Relaxed structures: La2InGe2

The amount of Zr in La2InGe2 was varied, by putting it in place of one La atom in cells of 40, 20 and 10 atoms. In each cell the atoms and the lattice relaxed.

La2InGe2 (P4/mbm), relaxed in r2SCAN:
{"group": "P4/mbm", "cell": {"a": 7.712, "c": 4.455}, "sites": [["Ge", "4h", 0.1156, 0.3844, 0.5], ["In", "2b", 0, 0, 0.5], ["La", "4g", 0.1809, 0.6809, 0]]}

La2InGe2 (P4/mbm), relaxed in PBEsol:
{"group": "P4/mbm", "cell": {"a": 7.563, "c": 4.424}, "sites": [["Ge", "4h", 0.1183, 0.3817, 0.5], ["In", "2b", 0, 0, 0.5], ["La", "4g", 0.1795, 0.6795, 0]]}

La2InGe2 (P4/mbm), relaxed in r2SCAN+SOC:
{"group": "P4/mbm", "cell": {"a": 7.719, "c": 4.448}, "sites": [["Ge", "4h", 0.1154, 0.3846, 0.5], ["In", "2b", 0, 0, 0.5], ["La", "4g", 0.181, 0.681, 0]]}

La2InGe2 (P4/mbm), relaxed in HSE06:
{"group": "P4/mbm", "cell": {"a": 7.681, "c": 4.453}, "sites": [["Ge", "4h", 0.1165, 0.3835, 0.5], ["In", "2b", 0, 0, 0.5], ["La", "4g", 0.1801, 0.6801, 0]]}

Zr substituting for La in La2InGe2 (P4/mbm), 6.25% Zr, relaxed in r2SCAN:
{"group": "Imm2", "cell": {"a": 10.959, "b": 17.586, "c": 10.83}, "sites": [["Ge", "4d", 0, 0.1207, 0.629], ["Ge", "4d", 0, 0.1236, 0.3931], ["Ge", "4d", 0, 0.3746, 0.3821], ["Ge", "4d", 0, 0.3757, 0.6136], ["Ge", "8e", 0.113, 0.1198, 0.9866], ["Ge", "8e", 0.1151, 0.3744, 0.9981], ["In", "8e", 0.244, 0.1234, 0.7513], ["In", "8e", 0.2489, 0.3759, 0.7518], ["La", "2a", 0, 0, 0.1806], ["La", "2b", 0, 0.5, 0.1796], ["La", "2b", 0, 0.5, 0.8183], ["La", "4c", 0.1816, 0, 0.506], ["La", "4c", 0.1821, 0.5, 0.4975], ["La", "4d", 0, 0.2463, 0.1802], ["La", "4d", 0, 0.2499, 0.8187], ["La", "8e", 0.1814, 0.2503, 0.5018], ["Zr", "2a", 0, 0, 0.823]]}

Zr substituting for La in La2InGe2 (P4/mbm), 6.25% Zr, relaxed in PBEsol:
{"group": "Imm2", "cell": {"a": 10.751, "b": 17.456, "c": 10.641}, "sites": [["Ge", "4d", 0, 0.1206, 0.6314], ["Ge", "4d", 0, 0.1236, 0.3901], ["Ge", "4d", 0, 0.3743, 0.3797], ["Ge", "4d", 0, 0.3759, 0.6166], ["Ge", "8e", 0.1155, 0.1203, 0.988], ["Ge", "8e", 0.1175, 0.3745, 0.9989], ["In", "8e", 0.2464, 0.1238, 0.7505], ["In", "8e", 0.2498, 0.376, 0.7507], ["La", "2a", 0, 0, 0.1794], ["La", "2b", 0, 0.5, 0.1788], ["La", "2b", 0, 0.5, 0.8197], ["La", "4c", 0.1804, 0, 0.5059], ["La", "4c", 0.1811, 0.5, 0.497], ["La", "4d", 0, 0.2464, 0.179], ["La", "4d", 0, 0.2504, 0.82], ["La", "8e", 0.1802, 0.2503, 0.5016], ["Zr", "2a", 0, 0, 0.8235]]}

Zr substituting for La in La2InGe2 (P4/mbm), 6.25% Zr, relaxed in HSE06:
{"group": "Imm2", "cell": {"a": 10.916, "b": 17.59, "c": 10.784}, "sites": [["Ge", "4d", 0, 0.1243, 0.3854], ["Ge", "4d", 0, 0.1255, 0.619], ["Ge", "4d", 0, 0.3765, 0.6077], ["Ge", "4d", 0, 0.3794, 0.3699], ["Ge", "8e", 0.1138, 0.38, 0.0127], ["Ge", "8e", 0.1158, 0.1256, 0.0015], ["In", "8e", 0.2452, 0.3764, 0.2491], ["In", "8e", 0.2491, 0.1241, 0.2488], ["La", "2a", 0, 0, 0.1811], ["La", "2a", 0, 0, 0.8209], ["La", "2b", 0, 0.5, 0.8199], ["La", "4c", 0.1811, 0.5, 0.4941], ["La", "4c", 0.1815, 0, 0.5028], ["La", "4d", 0, 0.2499, 0.1805], ["La", "4d", 0, 0.2539, 0.8204], ["La", "8e", 0.1808, 0.2498, 0.4984], ["Zr", "2b", 0, 0.5, 0.1765]]}

Zr substituting for La in La2InGe2 (P4/mbm), 12.5% Zr, relaxed in r2SCAN:
{"group": "Imm2", "cell": {"a": 8.67, "b": 10.969, "c": 10.783}, "sites": [["Ge", "4c", 0.2394, 0.5, 0.3774], ["Ge", "4c", 0.2491, 0.5, 0.1406], ["Ge", "8e", 0.2398, 0.387, 0.735], ["In", "8e", 0.2434, 0.258, 0.5025], ["La", "2a", 0, 0, 0.0689], ["La", "2a", 0, 0, 0.4285], ["La", "2b", 0, 0.5, 0.9309], ["La", "4d", 0, 0.1807, 0.7558], ["La", "4d", 0, 0.3162, 0.2512], ["Zr", "2b", 0, 0.5, 0.5715]]}

Zr substituting for La in La2InGe2 (P4/mbm), 12.5% Zr, relaxed in PBEsol:
{"group": "Imm2", "cell": {"a": 8.604, "b": 10.767, "c": 10.594}, "sites": [["Ge", "4c", 0.2391, 0.5, 0.3797], ["Ge", "4c", 0.2493, 0.5, 0.1378], ["Ge", "8e", 0.2407, 0.3846, 0.737], ["In", "8e", 0.2446, 0.2544, 0.5012], ["La", "2a", 0, 0, 0.0701], ["La", "2a", 0, 0, 0.4269], ["La", "2b", 0, 0.5, 0.93], ["La", "4d", 0, 0.1792, 0.7549], ["La", "4d", 0, 0.3171, 0.2512], ["Zr", "2b", 0, 0.5, 0.573]]}

Zr substituting for La in La2InGe2 (P4/mbm), 12.5% Zr, relaxed in HSE06:
{"group": "Imm2", "cell": {"a": 8.676, "b": 10.925, "c": 10.725}, "sites": [["Ge", "4c", 0.2393, 0.5, 0.3784], ["Ge", "4c", 0.249, 0.5, 0.1395], ["Ge", "8e", 0.2404, 0.3861, 0.7361], ["In", "8e", 0.2443, 0.2563, 0.5018], ["La", "2a", 0, 0, 0.0698], ["La", "2a", 0, 0, 0.4278], ["La", "2b", 0, 0.5, 0.9302], ["La", "4d", 0, 0.1798, 0.7551], ["La", "4d", 0, 0.3169, 0.2511], ["Zr", "2b", 0, 0.5, 0.5726]]}

Zr substituting for La in La2InGe2 (P4/mbm), 25% Zr, relaxed in r2SCAN:
10
Lattice="0 0 4.1982 7.6878 -0.1262 0 -0.1262 7.6878 0" pbc="T T T"
La 2.367 1.336 0
La 6.275 2.368 0
Zr 1.291 5.198 0
La 5.116 6.147 0
Ge 4.628 0.721 2.099
Ge 0.982 3.162 2.099
In 3.659 3.864 2.099
Ge 6.943 4.763 2.099
Ge 2.684 6.591 2.099
In -0.043 7.566 2.099

Zr substituting for La in La2InGe2 (P4/mbm), 25% Zr, relaxed in PBEsol:
10
Lattice="0 0 4.1719 7.551 -0.1031 0 -0.1031 7.551 0" pbc="T T T"
La 2.335 1.306 0
La 6.181 2.354 0
Zr 1.276 5.103 0
La 5.03 6.059 0
Ge 4.572 0.745 2.086
Ge 0.979 3.08 2.086
In 3.652 3.771 2.086
Ge 6.804 4.703 2.086
Ge 2.64 6.467 2.086
In -0.056 7.479 2.086

Zr substituting for La in La2InGe2 (P4/mbm), 25% Zr, relaxed in r2SCAN+SOC:
10
Lattice="0 0 4.1972 7.6856 -0.1282 0 -0.1282 7.6856 0" pbc="T T T"
La 2.365 1.335 0
La 6.272 2.366 0
Zr 1.289 5.196 0
La 5.113 6.144 0
Ge 4.628 0.721 2.099
Ge 0.981 3.161 2.099
In 3.657 3.861 2.099
Ge 6.939 4.76 2.099
Ge 2.681 6.588 2.099
In -0.046 7.564 2.099

Zr substituting for La in La2InGe2 (P4/mbm), 25% Zr, relaxed in HSE06:
10
Lattice="0 0 4.2062 7.6432 -0.1236 0 -0.1236 7.6432 0" pbc="T T T"
La 2.36 1.321 0
La 6.245 2.362 0
Zr 1.278 5.161 0
La 5.081 6.119 0
Ge 4.612 0.729 2.103
Ge 0.979 3.133 2.103
In 3.663 3.826 2.103
Ge 6.893 4.738 2.103
Ge 2.663 6.546 2.103
In -0.058 7.546 2.103
